Relaxed structures: GeSi8C

Shear strain was applied to GeSi8C between [010] and [100]. The strain is the decrease of the right angle between them, in hundredths of a radian. Indices refer to the conventional cell of the ordered crystal (Imm2). On the tetragonal axes of the simpler crystal in which Si and Ge aren't told apart, [010] is of the type <100> and [100] is of the type <100>. Only the atoms relaxed in the strained cells.

GeSi8C (Imm2), +1.12% shear strain between [010] and [100], relaxed in PBE (VASP):
{"group": "C2", "cell": {"a": 5.242, "b": 26.489, "c": 3.728, "beta": 134.68}, "sites": [["C", "2a", 0, 0.9011, 0], ["Ge", "2a", 0, 0.3096, 0], ["Si", "2a", 0, 0.0963, 0], ["Si", "2a", 0, 0.4908, 0], ["Si", "2a", 0, 0.7022, 0], ["Si", "2b", 0, 0.0434, 0.5], ["Si", "2b", 0, 0.2549, 0.5], ["Si", "2b", 0, 0.4381, 0.5], ["Si", "2b", 0, 0.6492, 0.5], ["Si", "2b", 0, 0.8645, 0.5]]}

GeSi8C (Imm2), +2.25% shear strain between [010] and [100], relaxed in PBE (VASP):
{"group": "C2", "cell": {"a": 5.213, "b": 26.489, "c": 3.728, "beta": 134.35}, "sites": [["C", "2a", 0, 0.9011, 0], ["Ge", "2a", 0, 0.3096, 0], ["Si", "2a", 0, 0.0963, 0], ["Si", "2a", 0, 0.4908, 0], ["Si", "2a", 0, 0.7022, 0], ["Si", "2b", 0, 0.0434, 0.5], ["Si", "2b", 0, 0.2549, 0.5], ["Si", "2b", 0, 0.4381, 0.5], ["Si", "2b", 0, 0.6492, 0.5], ["Si", "2b", 0, 0.8645, 0.5]]}

GeSi8C (Imm2), +3.38% shear strain between [010] and [100], relaxed in PBE (VASP):
{"group": "C2", "cell": {"a": 5.183, "b": 26.489, "c": 3.728, "beta": 134.03}, "sites": [["C", "2a", 0, 0.9011, 0], ["Ge", "2a", 0, 0.3096, 0], ["Si", "2a", 0, 0.0963, 0], ["Si", "2a", 0, 0.4908, 0], ["Si", "2a", 0, 0.7022, 0], ["Si", "2b", 0, 0.0434, 0.5], ["Si", "2b", 0, 0.2549, 0.5], ["Si", "2b", 0, 0.438, 0.5], ["Si", "2b", 0, 0.6492, 0.5], ["Si", "2b", 0, 0.8645, 0.5]]}
